Hf2Pt2TlSb (I-42d)

This crystal was derived from Hf2Pt2AlSb (I-42d) by replacing Al by Tl.

Method
Structure relaxed by r2SCAN in our DFT code. Also run on that structure: the hybrid HSE06 (VASP).

Computing times, on virtual CPUs of a shared AMD EPYC server
Method | k-points | One run
r2SCAN (our DFT code) | 5×5×5 | 2.2 min on 1 CPU
r2SCAN+D3(BJ) (our DFT code) | 5×5×5 | 77 s on 1 CPU
mTASK (VASP) | 5×5×5 | not given
revPBE0 (our DFT code) | 3×3×3 | 2.3 min on 2 CPUs
HSE06 (VASP) | 3×3×3 | not given
One run is the wall time to compute the 12-atom cell from scratch, at fixed geometry with those k-points, plus any analysis of its bands, orbitals and charges, which differs between methods. Semilocal runs correct the energies, forces and stresses of revPBE0 (our DFT code) for a coarse k-mesh, and a single run's time leaves them out.

Spin-orbit coupling is left out of the properties listed below, though the crystal holds Pt, Sb and Tl. For the thermal conductivity, force constants were fitted to randomly displaced supercells, with k-meshes of their own, for the phonons' Boltzmann equation with three-phonon, four-phonon and isotope scattering. The crystal is perfect, ordered and at its 0 K volume, and conduction and scattering by electrons are left out. With r2SCAN or PBEsol, half of about 90 measured crystals came within a fifth and nine in ten within a factor of 2, not counting the softest and most anharmonic, for which no value is given. A learned potential lacks long-range dipole forces, and is typically 10 to 25% from DFT.

Structure
The crystal is tetragonal (I-42d). Its primitive cell in POSCAR format:
Hf2Pt2TlSb
1.0
-3.1817 3.1817 6.3811
3.1817 -3.1817 6.3811
3.1817 3.1817 -6.3811
Tl Sb Hf Pt
2 2 4 4
Direct
0.75 0.25 0.5
0 0 0
0.25 0.75 0.5
0.5 0.5 0
0.9945 0.4945 0.5
0.5055 0.0055 0.5
0.7555 0.7555 0
0.2445 0.2445 0
0.6116 0.625 0.4866
0.375 0.8616 0.9866
0.1384 0.125 0.5134
0.875 0.3884 0.0134

Properties
Property | r2SCAN | HSE06
Band gap (eV) | 0.91 | 1.09
Formation energy (eV/atom) | −0.887 | n/a
Volume per atom (Å³) | 21.53 | n/a
Mean lattice thermal conductivity at 300 K (W/(m K)) | 7.7 | n/a

In r2SCAN the gap is direct; the valence edge is mainly Hf d; the conduction edge is mainly Hf d and Pt d. revPBE0 typically makes a semiconductor's gap 0.6 eV too wide. The hybrid revPBE0 in our DFT code disagrees on the band gap, giving 1.70 eV.

Stability
At 0 K, r2SCAN finds no imaginary vibration at the zone centre.